Relaxed structures: YPt2Si

In YPt2Si, one Si atom in 8 was replaced by Al or Ge. All runs used one cell of 32 atoms, in which the atoms and the lattice relaxed.

YPt2Si (Pnma), relaxed in HSE06:
{"group": "Pnma", "cell": {"a": 7.298, "b": 6.928, "c": 5.488}, "sites": [["Pt", "8d", 0.1794, 0.0514, 0.0917], ["Si", "4c", 0.1233, 0.75, 0.8646], ["Y", "4c", 0.0259, 0.25, 0.6365]]}

Al substituting for Si in YPt2Si (Pnma), 1 in 8, relaxed in r2SCAN:
32
Lattice="0.0104 6.9392 5.5303 0.0104 -6.9392 5.5303 7.3226 0 5.5442" pbc="T T T"
Pt 1.35 -0.348 2.281
Si 0.896 1.752 3.525
Y 0.205 5.204 4.726
Y 0.204 -1.735 4.788
Pt 2.333 -3.834 5.029
Pt 2.333 0.364 5.029
Pt 2.352 3.116 5.028
Pt 4.968 -0.355 6.01
Si 2.788 -1.735 6.285
Si 2.753 5.204 6.288
Y 3.49 -5.187 7.548
Al 6.467 -1.735 7.541
Y 3.49 1.717 7.548
Pt 1.333 -3.113 7.782
Pt 1.333 -0.357 7.782
Pt 1.361 3.817 7.811
Pt 6.001 3.136 8.792
Pt 6.028 -3.862 8.869
Pt 6.028 0.393 8.869
Y 3.879 -1.735 9.068
Si 0.906 1.718 9.055
Y 3.852 5.204 9.051
Si 4.559 -5.21 10.319
Si 4.559 1.741 10.319
Pt 2.362 0.354 10.558
Pt 4.978 3.825 11.54
Pt 4.986 -3.114 11.579
Pt 4.986 -0.356 11.579
Y 7.135 -5.233 11.844
Y 7.135 1.763 11.844
Si 6.432 -1.735 13.07
Pt 6.012 0.334 14.322

Al substituting for Si in YPt2Si (Pnma), 1 in 8, relaxed in PBEsol:
32
Lattice="0.0103 6.9327 5.4579 0.0103 -6.9327 5.4579 7.2698 0 5.4716" pbc="T T T"
Pt 1.347 -0.348 2.244
Si 0.873 1.747 3.469
Y 0.206 -1.733 4.741
Y 0.205 5.2 4.683
Pt 2.313 -3.831 4.959
Pt 2.313 0.365 4.959
Pt 2.334 3.111 4.953
Pt 4.932 -0.355 5.941
Si 2.781 -1.733 6.195
Si 2.753 5.2 6.196
Y 3.462 -5.183 7.467
Al 6.435 -1.733 7.451
Y 3.462 1.717 7.467
Pt 1.324 -3.108 7.675
Pt 1.324 -0.358 7.675
Pt 1.358 3.814 7.702
Pt 5.957 3.129 8.687
Pt 5.979 -3.858 8.751
Pt 5.979 0.392 8.751
Y 3.851 -1.733 8.929
Si 0.883 1.719 8.927
Y 3.828 5.2 8.917
Si 4.51 -5.205 10.193
Si 4.51 1.738 10.193
Pt 2.344 0.355 10.411
Pt 4.953 -3.109 11.434
Pt 4.953 -0.357 11.434
Pt 4.942 3.821 11.399
Y 7.082 -5.227 11.671
Y 7.082 1.76 11.671
Si 6.403 -1.733 12.908
Pt 5.968 0.337 14.145

Al substituting for Si in YPt2Si (Pnma), 1 in 8, relaxed in HSE06:
32
Lattice="0.0115 6.9461 5.5068 0.0115 -6.9461 5.5068 7.3063 0 5.522" pbc="T T T"
Pt 1.345 -0.349 2.271
Si 0.904 1.754 3.504
Y 0.198 5.21 4.707
Y 0.2 -1.737 4.77
Pt 2.331 -3.841 5.008
Pt 2.331 0.367 5.008
Pt 2.352 3.117 5.005
Pt 4.951 -0.357 5.987
Si 2.773 -1.737 6.253
Si 2.737 5.21 6.257
Y 3.49 -5.192 7.519
Al 6.445 -1.737 7.514
Y 3.49 1.719 7.519
Pt 1.328 -3.113 7.75
Pt 1.328 -0.36 7.75
Pt 1.356 3.823 7.778
Pt 6.019 -3.87 8.83
Pt 6.019 0.397 8.83
Pt 5.993 3.138 8.757
Y 3.867 -1.737 9.029
Si 0.916 1.719 9.01
Y 3.837 5.21 9.012
Si 4.561 -5.217 10.282
Si 4.561 1.744 10.282
Pt 2.363 0.356 10.512
Pt 4.972 -3.114 11.531
Pt 4.972 -0.359 11.531
Pt 4.962 3.83 11.493
Y 7.127 -5.234 11.793
Y 7.127 1.761 11.793
Si 6.406 -1.737 13.023
Pt 6.005 0.336 14.263

Ge substituting for Si in YPt2Si (Pnma), 1 in 8, relaxed in r2SCAN:
32
Lattice="0.0078 6.9386 5.5228 0.0078 -6.9386 5.5228 7.332 0 5.5332" pbc="T T T"
Pt 1.376 -0.338 2.277
Si 0.899 1.745 3.521
Y 0.204 -1.735 4.763
Y 0.203 5.204 4.753
Pt 2.333 -3.825 5.024
Pt 2.333 0.356 5.024
Pt 2.349 3.116 5.02
Pt 4.955 -0.34 5.999
Si 2.773 -1.735 6.279
Si 2.781 5.204 6.275
Y 3.481 -5.203 7.535
Ge 6.451 -1.735 7.526
Y 3.481 1.733 7.535
Pt 1.334 -3.114 7.78
Pt 1.334 -0.355 7.78
Pt 1.384 3.808 7.8
Pt 6.025 -3.869 8.833
Pt 6.025 0.399 8.833
Pt 6.012 3.132 8.786
Y 3.869 -1.735 9.047
Si 0.907 1.724 9.044
Y 3.865 5.204 9.038
Si 4.563 -5.199 10.301
Si 4.563 1.73 10.301
Pt 2.357 0.353 10.543
Pt 4.962 3.81 11.522
Pt 4.995 -3.112 11.558
Pt 4.995 -0.357 11.558
Y 7.143 -5.209 11.82
Y 7.143 1.74 11.82
Si 6.448 -1.735 13.056
Pt 6.02 0.337 14.309

Ge substituting for Si in YPt2Si (Pnma), 1 in 8, relaxed in PBEsol:
32
Lattice="0.0069 6.9319 5.4481 0.0069 -6.9319 5.4481 7.2806 0 5.4573" pbc="T T T"
Pt 1.365 -0.34 2.238
Si 0.876 1.743 3.463
Y 0.204 -1.733 4.717
Y 0.203 5.199 4.708
Pt 2.318 -3.824 4.947
Pt 2.318 0.358 4.947
Pt 2.332 3.111 4.944
Pt 4.921 -0.342 5.929
Si 2.768 -1.733 6.184
Si 2.777 5.199 6.181
Ge 6.422 -1.733 7.435
Y 3.453 -5.198 7.452
Y 3.453 1.732 7.452
Pt 1.322 -3.109 7.666
Pt 1.322 -0.357 7.666
Pt 1.372 3.806 7.686
Pt 5.978 -3.864 8.716
Pt 5.978 0.398 8.716
Pt 5.97 3.125 8.676
Y 3.842 -1.733 8.904
Si 0.883 1.723 8.911
Y 3.842 5.199 8.898
Si 4.513 -5.195 10.17
Si 4.513 1.729 10.17
Pt 2.339 0.355 10.392
Pt 4.959 -3.108 11.409
Pt 4.959 -0.358 11.409
Pt 4.928 3.808 11.377
Y 7.09 -5.204 11.639
Y 7.09 1.739 11.639
Si 6.419 -1.733 12.888
Pt 5.977 0.341 14.124

Ge substituting for Si in YPt2Si (Pnma), 1 in 8, relaxed in HSE06:
32
Lattice="0.0071 6.942 5.5015 0.0071 -6.942 5.5015 7.3142 0 5.511" pbc="T T T"
Pt 1.363 -0.342 2.266
Si 0.908 1.745 3.502
Y 0.199 -1.736 4.748
Y 0.198 5.207 4.733
Pt 2.333 -3.83 5.002
Pt 2.333 0.359 5.002
Pt 2.348 3.116 5
Pt 4.938 -0.344 5.978
Si 2.754 -1.736 6.249
Si 2.763 5.207 6.247
Y 3.476 -5.206 7.507
Ge 6.426 -1.736 7.502
Y 3.476 1.735 7.507
Pt 1.325 -3.114 7.749
Pt 1.325 -0.357 7.749
Pt 1.37 3.813 7.767
Pt 6.014 -3.871 8.798
Pt 6.014 0.4 8.798
Pt 6.003 3.13 8.753
Y 3.852 -1.736 9.012
Si 0.915 1.726 9.003
Y 3.85 5.207 9.002
Si 4.562 -5.202 10.266
Si 4.562 1.731 10.266
Pt 2.355 0.355 10.502
Pt 4.976 -3.111 11.514
Pt 4.976 -0.36 11.514
Pt 4.946 3.815 11.48
Y 7.13 -5.211 11.772
Y 7.13 1.74 11.772
Si 6.42 -1.736 13.011
Pt 6.01 0.341 14.254
